Relaxed structures: MgZnO2

In MgZnO2, one Mg atom in 9 (site 2 of 3) was replaced by Ag or In. All runs used one cell of 36 atoms, in which the atoms and the lattice relaxed.

MgZnO2 (P3m1), relaxed in r2SCAN (VASP):
{"group": "P3m1", "cell": {"a": 3.261, "c": 15.412}, "sites": [["Mg", "1a", 0, 0, 0.1653], ["Mg", "1a", 0, 0, 0.4981], ["Mg", "1c", "2/3", "1/3", 0.6641], ["O", "1a", 0, 0, 0.2938], ["O", "1a", 0, 0, 0.6263], ["O", "1a", 0, 0, 0.9616], ["O", "1c", "2/3", "1/3", 0.1295], ["O", "1c", "2/3", "1/3", 0.4627], ["O", "1c", "2/3", "1/3", 0.7925], ["Zn", "1a", 0, 0, 0.8323], ["Zn", "1c", "2/3", "1/3", 0.0005], ["Zn", "1c", "2/3", "1/3", 0.3339]]}

Ag substituting for Mg (site 2 of 3) in MgZnO2 (P3m1), 1 in 9, spin-polarized, relaxed in r2SCAN (VASP):
{"group": "P31m", "cell": {"a": 5.691, "c": 15.444}, "sites": [["Ag", "1a", 0, 0, 0.5024], ["Mg", "1a", 0, 0, 0.8339], ["Mg", "2b", "1/3", "2/3", 0.5001], ["Mg", "2b", "1/3", "2/3", 0.8369], ["Mg", "3c", 0, 0.34, 0.334], ["O", "1a", 0, 0, 0.0392], ["O", "1a", 0, 0, 0.3634], ["O", "1a", 0, 0, 0.7049], ["O", "2b", "1/3", "2/3", 0.038], ["O", "2b", "1/3", "2/3", 0.3713], ["O", "2b", "1/3", "2/3", 0.7095], ["O", "3c", 0, 0.3318, 0.8717], ["O", "3c", 0, 0.3343, 0.2061], ["O", "3c", 0, 0.3718, 0.5412], ["Zn", "1a", 0, 0, 0.1677], ["Zn", "2b", "1/3", "2/3", 0.1665], ["Zn", "3c", 0, 0.3322, 0], ["Zn", "3c", 0, 0.3375, 0.6675]]}

Ag substituting for Mg (site 2 of 3) in MgZnO2 (P3m1), 1 in 9, spin-polarized, relaxed in PBEsol (VASP):
{"group": "P31m", "cell": {"a": 5.67, "c": 15.578}, "sites": [["Ag", "1a", 0, 0, 0.498], ["Mg", "1a", 0, 0, 0.8355], ["Mg", "2b", "1/3", "2/3", 0.5005], ["Mg", "2b", "1/3", "2/3", 0.8379], ["Mg", "3c", 0, 0.3395, 0.332], ["O", "1a", 0, 0, 0.0402], ["O", "1a", 0, 0, 0.3569], ["O", "1a", 0, 0, 0.7076], ["O", "2b", "1/3", "2/3", 0.0369], ["O", "2b", "1/3", "2/3", 0.3727], ["O", "2b", "1/3", "2/3", 0.7106], ["O", "3c", 0, 0.3318, 0.8727], ["O", "3c", 0, 0.337, 0.2044], ["O", "3c", 0, 0.3642, 0.5442], ["Zn", "1a", 0, 0, 0.1686], ["Zn", "2b", "1/3", "2/3", 0.164], ["Zn", "3c", 0, 0.3308, 0.9998], ["Zn", "3c", 0, 0.3352, 0.669]]}

In substituting for Mg (site 2 of 3) in MgZnO2 (P3m1), 1 in 9, relaxed in r2SCAN (VASP):
{"group": "P31m", "cell": {"a": 5.691, "c": 15.57}, "sites": [["In", "1a", 0, 0, 0.5048], ["Mg", "1a", 0, 0, 0.835], ["Mg", "2b", "1/3", "2/3", 0.4995], ["Mg", "2b", "1/3", "2/3", 0.8389], ["Mg", "3c", 0, 0.3389, 0.3305], ["O", "1a", 0, 0, 0.0385], ["O", "1a", 0, 0, 0.3663], ["O", "1a", 0, 0, 0.7055], ["O", "2b", "1/3", "2/3", 0.0359], ["O", "2b", "1/3", "2/3", 0.3723], ["O", "2b", "1/3", "2/3", 0.7111], ["O", "3c", 0, 0.3313, 0.8714], ["O", "3c", 0, 0.3353, 0.2044], ["O", "3c", 0, 0.3563, 0.5415], ["Zn", "1a", 0, 0, 0.1663], ["Zn", "2b", "1/3", "2/3", 0.1632], ["Zn", "3c", 0, 0.3314, 0.9996], ["Zn", "3c", 0, 0.3391, 0.6726]]}

In substituting for Mg (site 2 of 3) in MgZnO2 (P3m1), 1 in 9, relaxed in PBEsol (VASP):
{"group": "P31m", "cell": {"a": 5.695, "c": 15.574}, "sites": [["In", "1a", 0, 0, 0.5043], ["Mg", "1a", 0, 0, 0.8354], ["Mg", "2b", "1/3", "2/3", 0.5001], ["Mg", "2b", "1/3", "2/3", 0.839], ["Mg", "3c", 0, 0.3392, 0.3304], ["O", "1a", 0, 0, 0.0379], ["O", "1a", 0, 0, 0.3666], ["O", "1a", 0, 0, 0.7055], ["O", "2b", "1/3", "2/3", 0.0357], ["O", "2b", "1/3", "2/3", 0.3727], ["O", "2b", "1/3", "2/3", 0.7107], ["O", "3c", 0, 0.3315, 0.8715], ["O", "3c", 0, 0.3349, 0.2038], ["O", "3c", 0, 0.3537, 0.5422], ["Zn", "1a", 0, 0, 0.1654], ["Zn", "2b", "1/3", "2/3", 0.1631], ["Zn", "3c", 0, 0.3314, 0.9993], ["Zn", "3c", 0, 0.3384, 0.673]]}
